Relaxed structures: In2Ga2P3As

In In2Ga2P3As, every P atom was replaced by N or Sb. Each began in the structure of In2Ga2P3As, and the atoms and the lattice relaxed within its symmetry.

In2Ga2P3As (Pm), relaxed in r2SCAN+D3(BJ) (VASP):
{"group": "Pm", "cell": {"a": 6.974, "b": 4.027, "c": 7.019, "beta": 109.3}, "sites": [["As", "1b", 0.12, 0.5, 0.8583], ["Ga", "1a", 0.5005, 0, 0.5001], ["Ga", "1b", 0.997, 0.5, 0.4943], ["In", "1a", 0.9967, 0, 0.0079], ["In", "1b", 0.5076, 0.5, 0.0039], ["P", "1a", 0.1298, 0, 0.3904], ["P", "1a", 0.6188, 0, 0.8565], ["P", "1b", 0.6294, 0.5, 0.3886]]}

In2Ga2Sb3As (Pm), relaxed in r2SCAN (VASP):
{"group": "Pm", "cell": {"a": 7.637, "b": 4.412, "c": 7.644, "beta": 109.36}, "sites": [["As", "1b", 0.119, 0.5, 0.8599], ["Ga", "1a", 0.4996, 0, 0.5004], ["Ga", "1b", 0.0057, 0.5, 0.5133], ["In", "1a", 0.0094, 0, 0.9917], ["In", "1b", 0.4855, 0.5, 0.9965], ["Sb", "1a", 0.1296, 0, 0.3875], ["Sb", "1a", 0.6215, 0, 0.8628], ["Sb", "1b", 0.6297, 0.5, 0.3879]]}

In2Ga2Sb3As (Pm), relaxed in PBEsol (VASP):
{"group": "Pm", "cell": {"a": 7.604, "b": 4.396, "c": 7.609, "beta": 109.34}, "sites": [["As", "1b", 0.119, 0.5, 0.8606], ["Ga", "1a", 0.4994, 0, 0.4993], ["Ga", "1b", 0.0058, 0.5, 0.5135], ["In", "1a", 0.0093, 0, 0.9925], ["In", "1b", 0.4857, 0.5, 0.9964], ["Sb", "1a", 0.1293, 0, 0.3877], ["Sb", "1a", 0.6215, 0, 0.8624], ["Sb", "1b", 0.6301, 0.5, 0.3876]]}

In2Ga2Sb3As (Pm), relaxed in r2SCAN+D3(BJ) (VASP):
{"group": "Pm", "cell": {"a": 7.597, "b": 4.388, "c": 7.602, "beta": 109.37}, "sites": [["As", "1b", 0.118, 0.5, 0.8598], ["Ga", "1a", 0.5008, 0, 0.5001], ["Ga", "1b", 0.0052, 0.5, 0.5128], ["In", "1a", 0.0095, 0, 0.993], ["In", "1b", 0.4844, 0.5, 0.9958], ["Sb", "1a", 0.1304, 0, 0.3884], ["Sb", "1a", 0.6217, 0, 0.8629], ["Sb", "1b", 0.6299, 0.5, 0.3872]]}
